Relaxed structures: HfZr2Zn3

In HfZr2Zn3, every Hf atom was replaced by Ti or Nb. Each began in the structure of HfZr2Zn3, and the atoms and the lattice relaxed within its symmetry.

HfZr2Zn3 (P4/mmm), relaxed in SOGGA (VASP):
{"group": "P4/mmm", "cell": {"a": 3.27, "c": 9.838}, "sites": [["Hf", "1a", 0, 0, 0], ["Zn", "1d", 0.5, 0.5, 0.5], ["Zn", "2h", 0.5, 0.5, 0.1618], ["Zr", "2g", 0, 0, 0.332]]}

HfZr2Zn3 (P4/mmm), relaxed in LDA (GPAW):
{"group": "P4/mmm", "cell": {"a": 3.24, "c": 9.743}, "sites": [["Hf", "1a", 0, 0, 0], ["Zn", "1d", 0.5, 0.5, 0.5], ["Zn", "2h", 0.5, 0.5, 0.1619], ["Zr", "2g", 0, 0, 0.3321]]}

HfZr2Zn3 (P4/mmm), relaxed in HSE06 (our DFT code):
{"group": "P4/mmm", "cell": {"a": 3.316, "c": 9.996}, "sites": [["Hf", "1a", 0, 0, 0], ["Zn", "1d", 0.5, 0.5, 0.5], ["Zn", "2h", 0.5, 0.5, 0.1629], ["Zr", "2g", 0, 0, 0.3325]]}

HfZr2Zn3 (P4/mmm), relaxed in HISS (our DFT code):
{"group": "P4/mmm", "cell": {"a": 3.31, "c": 9.98}, "sites": [["Hf", "1a", 0, 0, 0], ["Zn", "1d", 0.5, 0.5, 0.5], ["Zn", "2h", 0.5, 0.5, 0.1626], ["Zr", "2g", 0, 0, 0.3324]]}

TiZr2Zn3 (P4/mmm), relaxed in SOGGA (VASP):
{"group": "P4/mmm", "cell": {"a": 3.209, "c": 9.755}, "sites": [["Ti", "1a", 0, 0, 0], ["Zn", "1d", 0.5, 0.5, 0.5], ["Zn", "2h", 0.5, 0.5, 0.1469], ["Zr", "2g", 0, 0, 0.3262]]}

TiZr2Zn3 (P4/mmm), relaxed in LDA (GPAW):
{"group": "P4/mmm", "cell": {"a": 3.173, "c": 9.679}, "sites": [["Ti", "1a", 0, 0, 0], ["Zn", "1d", 0.5, 0.5, 0.5], ["Zn", "2h", 0.5, 0.5, 0.1461], ["Zr", "2g", 0, 0, 0.3259]]}

TiZr2Zn3 (P4/mmm), relaxed in r2SCAN+rVV10 (our DFT code):
{"group": "P4/mmm", "cell": {"a": 3.233, "c": 9.815}, "sites": [["Ti", "1a", 0, 0, 0], ["Zn", "1d", 0.5, 0.5, 0.5], ["Zn", "2h", 0.5, 0.5, 0.1466], ["Zr", "2g", 0, 0, 0.3261]]}

TiZr2Zn3 (P4/mmm), relaxed in HISS (our DFT code):
{"group": "P4/mmm", "cell": {"a": 3.251, "c": 9.84}, "sites": [["Ti", "1a", 0, 0, 0], ["Zn", "1d", 0.5, 0.5, 0.5], ["Zn", "2h", 0.5, 0.5, 0.1482], ["Zr", "2g", 0, 0, 0.3258]]}

NbZr2Zn3 (P4/mmm), unstable to distortion according to a learned potential, relaxed in PBEsol (our DFT code):
{"group": "P4/mmm", "cell": {"a": 3.457, "c": 8.565}, "sites": [["Nb", "1a", 0, 0, 0], ["Zn", "1d", 0.5, 0.5, 0.5], ["Zn", "2h", 0.5, 0.5, 0.152], ["Zr", "2g", 0, 0, 0.3225]]}

NbZr2Zn3 (P4/mmm), unstable to distortion according to a learned potential, relaxed in SOGGA (VASP):
{"group": "P4/mmm", "cell": {"a": 3.42, "c": 8.691}, "sites": [["Nb", "1a", 0, 0, 0], ["Zn", "1d", 0.5, 0.5, 0.5], ["Zn", "2h", 0.5, 0.5, 0.1517], ["Zr", "2g", 0, 0, 0.3231]]}

NbZr2Zn3 (P4/mmm), unstable to distortion according to a learned potential, relaxed in r2SCAN+rVV10 (our DFT code):
{"group": "P4/mmm", "cell": {"a": 3.4, "c": 9.012}, "sites": [["Nb", "1a", 0, 0, 0], ["Zn", "1d", 0.5, 0.5, 0.5], ["Zn", "2h", 0.5, 0.5, 0.1514], ["Zr", "2g", 0, 0, 0.3238]]}

NbZr2Zn3 (P4/mmm), unstable to distortion according to a learned potential, relaxed in HISS (our DFT code):
{"group": "P4/mmm", "cell": {"a": 3.371, "c": 9.276}, "sites": [["Nb", "1a", 0, 0, 0], ["Zn", "1d", 0.5, 0.5, 0.5], ["Zn", "2h", 0.5, 0.5, 0.1531], ["Zr", "2g", 0, 0, 0.324]]}
